Tl4H4TeSe3 (P1)

This crystal was built from InHSe (P-1) by replacing In by Tl, then replacing 25% of the Se by Te in an ordered pattern.

How was it computed?
HSE06+D3: hybrid DFT (VASP), gave the structure
r2SCAN+D3(BJ): meta-GGA DFT (our DFT code), relaxed for itself
r2SCAN+rVV10: meta-GGA DFT (VASP), at the HSE06+D3 geometry

Computing times, on virtual CPUs of a shared AMD EPYC server
Method | k-points | One run
HSE06+D3 (VASP) | 3×2×1 | not given
r2SCAN+D3(BJ) (our DFT code) | 6×4×3 | 2.6 min on 1 CPU
r2SCAN+rVV10 (VASP) | 6×4×3 | not given
One run is the wall time to compute the 12-atom cell from scratch, at fixed geometry with those k-points, plus any analysis of its bands, orbitals and charges, which differs between methods. Semilocal runs correct the energies, forces and stresses of HSE06+D3 (VASP) for a coarse k-mesh, and a single run's time leaves them out.

Spin-orbit coupling is left out of the properties listed below, though the crystal holds Te and Tl. HSE06+D3 (VASP): In tests on layered crystals, this functional mostly had a layer's own lattice within 1%, but put the layers 2 to 3% too far apart. The HSE06+D3 k-mesh is coarse, which can put its gap about 0.1 eV off.

Where are the atoms?
Triclinic, P1 (No. 1), with a = 4.230 Å, b = 7.286 Å, c = 11.275 Å, α = 72.7°, β = 79.7°, γ = 90.0°
H (0.667, 0.192, 0.9902), (0.163, 0.787, 0.9982), (0.839, 0.202, 0.9965), (0.334, 0.798, 0.0050)
Te (0.130, 0.293, 0.2296)
Se (0.617, 0.782, 0.2553), (0.379, 0.223, 0.7515), (0.878, 0.719, 0.7563)
Tl (0.062, 0.565, 0.3700), (0.562, 0.059, 0.3712), (0.434, 0.938, 0.6390), (0.934, 0.442, 0.6371)

What does the calculation predict?
Property | HSE06+D3 | r2SCAN+D3(BJ) | r2SCAN+rVV10
Band gap (eV) | 1.00 | 0.70 | 0.65
Formation energy (eV/atom) | n/a | −0.120 | n/a
Volume per atom (Å³) | 27.16 | 26.78 | n/a
Harmonic-mean electron mass (m_e) | n/a | 0.238 | n/a

In HSE06+D3 the conduction edge is mainly Tl s and Se p. rVV10 in our DFT code disagrees on the band gap, giving 0.39 eV.

What is known of its stability?
At 0 K, HSE06+D3 finds no imaginary vibration at the zone centre. The machine-learned potential SevenNet-l3i5+D3(BJ) relaxes the crystal into a higher symmetry, or very nearly so. Its HSE06+D3 energy of mixing from TlHSe and TlHTe in the P-1 structure is +4 meV/atom.